C20H10I8O4 (P-1)

C20H10I8O4 was modelled from C20H10F8O4 (P-1) by replacing F by I.

Method
Structure relaxed by rVV10 in our DFT code. Also run on that structure: the hybrid HSE06+D3(BJ) (VASP).

Computing times, on virtual CPUs of a shared AMD EPYC server
Method | k-points | One run
rVV10 (our DFT code) | 4×4×1 | 79 s on 2 CPUs
r2SCAN+D3(BJ) (GPAW) | 4×4×1 | not given
TASK (VASP) | 4×4×1 | not given
DD-PBE0 (our DFT code) | 2×2×1 | 76 s on 2 CPUs
HSE06+D3(BJ) (VASP) | 4×4×1 | not given
One run is the wall time to compute the 42-atom cell from scratch, at fixed geometry with those k-points, plus any analysis of its bands, orbitals and charges, which differs between methods. One run of DD-PBE0 (our DFT code) leaves out the run for its permittivity. Semilocal runs correct the energies, forces and stresses of HSE06+D3(BJ) (VASP) for a coarse k-mesh, and a single run's time leaves them out.

An atom moved by 2.1 Å as the cell relaxed, so its bonds may not be those that it was built with. The cell's proportions changed by 59% as it relaxed. Spin-orbit coupling is left out of the properties listed below, though the crystal holds I. The formation energy's elemental references include diamond-cubic C and the I2 molecule. The HSE06+D3(BJ) k-mesh is coarse, which can put its gap about 0.05 eV off.

Structure
Triclinic, P-1 (No. 2), with a = 5.428 Å, b = 7.039 Å, c = 18.275 Å, α = 95.6°, β = 96.8°, γ = 100.6°
H 2i (0.045, 0.233, 0.5624), 2i (0.291, 0.503, 0.5087), 2i (0.570, 0.193, 0.3811), 2i (0.299, 0.021, 0.6336), 2i (0.260, 0.015, 0.0569)
C 2i (0.633, 0.182, 0.5640), 2i (0.126, 0.714, 0.4551), 2i (0.117, 0.555, 0.4917), 2i (0.534, 0.043, 0.3532), 2i (0.460, 0.036, 0.2706), 2i (0.457, 0.095, 0.7802), 2i (0.527, 0.099, 0.8567), 2i (0.314, 0.020, 0.1164), 2i (0.228, 0.149, 0.1658), 2i (0.300, 0.157, 0.2424)
O 2i (0.420, 0.197, 0.5374), 2i (0.681, 0.066, 0.6174)
I 2i (0.230, 0.293, 0.7428), 2i (0.610, 0.729, 0.0608), 2i (0.996, 0.328, 0.1168), 2i (0.161, 0.345, 0.3196)

Stability
At 0 K, rVV10 finds no imaginary vibration at the zone centre.

Properties
Method | Band gap (eV) | Formation energy (eV/atom) | Volume per atom (Å³) | Bulk modulus (GPa)
rVV10 | 1.79 | −0.167 | 16.10 | 15
HSE06+D3(BJ) | 2.79 | n/a | n/a | n/a

In rVV10 the gap is nearly direct; the valence edge is mainly I p and C p; the conduction edge is mainly C p and O p. The hybrid DD-PBE0 in our DFT code disagrees on the band gap, giving 3.57 eV.